Computed properties of Y2P (P4/nmm)

Y2P was derived from Y2Sb (P4/nmm) by replacing Sb by P.

How was it computed?
The geometry is from r2SCAN (our DFT code, 500 eV cutoff) under symmetry constraints. Values from the hybrid HSE06 (our DFT code), PBEsol (our DFT code) and the machine-learned potential PET-MAD-S 1.6 follow a separate relaxation.

Computing times, on virtual CPUs of a shared AMD EPYC server
Method | k-points | One run
r2SCAN (our DFT code) | 9×9×5 | 34 s on 1 CPU
r2SCAN (VASP) | 9×9×5 | not given
PBEsol (our DFT code) | 9×9×5 | 21 s on 1 CPU
SCAN (VASP) | 9×9×5 | not given
rMS-RPBEl (VASP) | 9×9×5 | not given
HSE06 (our DFT code) | 7×7×4 | 59 s on 2 CPUs
PET-MAD-S 1.6 | n/a | under 1 s on 1 CPU
One run is the wall time to compute the 6-atom cell from scratch, at fixed geometry with those k-points, plus any analysis of its bands, orbitals and charges, which differs between methods.

The formation energy's elemental references include orthorhombic P. HSE06 tends to make a metal's bands too wide and its moments too large, so a GGA is often nearer to measurement. The density of states is a broadened average over interpolated bands, and can be 20% or more from the value at the Fermi level itself.

Where are the atoms?
The crystal is tetragonal (P4/nmm). Its primitive cell in fractional coordinates:
a, b, c = 4.203, 4.203, 7.945 Å; α, β, γ = 90°, 90°, 90°
Y 0 0 0
Y 0.5 0.5 0
Y 0.5 0 0.3605
Y 0 0.5 0.6395
P 0.5 0 0.723
P 0 0.5 0.277

What is known of its stability?
At 0 K, PBEsol finds no imaginary vibration at the zone centre.

What does the calculation predict?
Property | r2SCAN | HSE06 | PBEsol | PET-MAD-S 1.6
Formation energy (eV/atom) | −1.079 | −1.055 | −1.005 | −1.088
Volume per atom (Å³) | 23.39 | 23.28 | 22.46 | 23.74
Bulk modulus (GPa) | 78 | 78 | 79 | 70
Density of states at E_F (states/eV per atom) | 0.65 | 0.53 | 0.72 | n/a
Shear modulus (GPa) | 54 | 56 | 54 | 48
Debye temperature from elasticity (K) | 382 | 387 | 378 | 362
Highest phonon at Γ (cm⁻¹) | n/a | 263 | 262 | 248

It has no band gap in r2SCAN, and the states at the Fermi level are mainly Y d. It has none in HSE06 either.